Relaxed structures: PbSnSeTe

One point defect at a time was put into PbSnSeTe: Pb-on-Sn antisite; Te vacancy. The perfect cell has 28 atoms. Its lattice was held, and the atoms relaxed.

PbSnSeTe (R3m), relaxed in PBEsol (Quantum ESPRESSO):
{"group": "R3m", "cell": {"a": 4.374, "c": 21.416}, "sites": [["Pb", "3a", 0, 0, 0.0026], ["Se", "3a", 0, 0, 0.7562], ["Sn", "3a", 0, 0, 0.4917], ["Te", "3a", 0, 0, 0.2494]]}

A neutral Pb-on-Sn antisite in PbSnSeTe (R3m), 28-atom cell, relaxed in PBEsol (Quantum ESPRESSO):
{"group": "R3", "cell": {"a": 11.574, "c": 21.416}, "sites": [["Pb", "3a", 0, 0, 0.4313], ["Pb", "3a", 0, 0, 0.9205], ["Pb", "9b", 0.0492, 0.2376, 0.0973], ["Pb", "9b", 0.1452, 0.7162, 0.4322], ["Se", "3a", 0, 0, 0.185], ["Se", "9b", 0.0496, 0.2447, 0.8502], ["Se", "9b", 0.1428, 0.714, 0.1846], ["Sn", "9b", 0.046, 0.2371, 0.587], ["Sn", "9b", 0.1427, 0.7133, 0.9205], ["Te", "3a", 0, 0, 0.6782], ["Te", "9b", 0.0473, 0.2378, 0.3448], ["Te", "9b", 0.1405, 0.7165, 0.6784]]}

A neutral Te vacancy in PbSnSeTe (R3m), 28-atom cell, spin-polarized, relaxed in PBEsol (Quantum ESPRESSO):
{"group": "R3", "cell": {"a": 11.574, "c": 21.416}, "sites": [["Pb", "3a", 0, 0, 0.0049], ["Pb", "9b", 0.0546, 0.2402, 0.6714], ["Pb", "9b", 0.1552, 0.7052, 0.005], ["Se", "3a", 0, 0, 0.753], ["Se", "9b", 0.0268, 0.2486, 0.4254], ["Se", "9b", 0.1126, 0.6951, 0.746], ["Sn", "3a", 0, 0, 0.4969], ["Sn", "9b", 0.0418, 0.222, 0.1611], ["Sn", "9b", 0.1481, 0.7207, 0.4953], ["Te", "9b", 0.0591, 0.2464, 0.9165], ["Te", "9b", 0.1446, 0.7229, 0.2453]]}
